RePtS2Te2 (Imm2)

The starting structure is that of ReSTe (F-43m), with half of the Re replaced by Pt in one ordered arrangement.

Method
Structure relaxed by PBEsol in the program VASP. Relaxed separately: the machine-learned potential PET-MAD-S 1.6.

Computing times, on virtual CPUs of a shared server
Method | k-points | One run
PBEsol (VASP) | 7×7×7 | 7.3 min on 2 CPUs
PET-MAD-S 1.6 | n/a | under 1 s on 1 CPU
One run is the wall time to compute the 12-atom cell from scratch, at fixed geometry with those k-points, plus any analysis of its bands, orbitals and charges, which differs between methods.

The density of states is a broadened average over interpolated bands, and can be 20% or more from the value at the Fermi level itself. The formation energy's elemental references include the S8 molecule.

Structure
The crystal is orthorhombic (Imm2). Its primitive cell in fractional coordinates:
a, b, c = 7.366, 7.366, 7.366 Å; α, β, γ = 117.92°, 124.13°, 88.32°
S 0.1258 0.8933 0.2324
S 0.1144 0.3665 0.2521
S 0.1144 0.8623 0.7479
S 0.6609 0.8933 0.7676
Te 0.1248 0.3683 0.7566
Te 0.6294 0.3625 0.7331
Te 0.6294 0.8963 0.2669
Te 0.6117 0.3683 0.2434
Re 0.9224 0.1124 0.81
Re 0.3024 0.1124 0.19
Pt 0.8823 0.6398 0.7576
Pt 0.8823 0.1247 0.2424

Properties
Method | Formation energy (eV/atom) | Volume per atom (Å³) | Bulk modulus (GPa) | Density of states within 0.4 eV of E_F (states/eV per atom)
PBEsol | −0.256 | 23.08 | n/a | 0.47
PET-MAD-S 1.6 | −0.346 | 23.86 | 44 | n/a

It has no band gap in PBEsol.

Stability
At 0 K, PET-MAD-S 1.6 finds no imaginary vibration at the zone centre.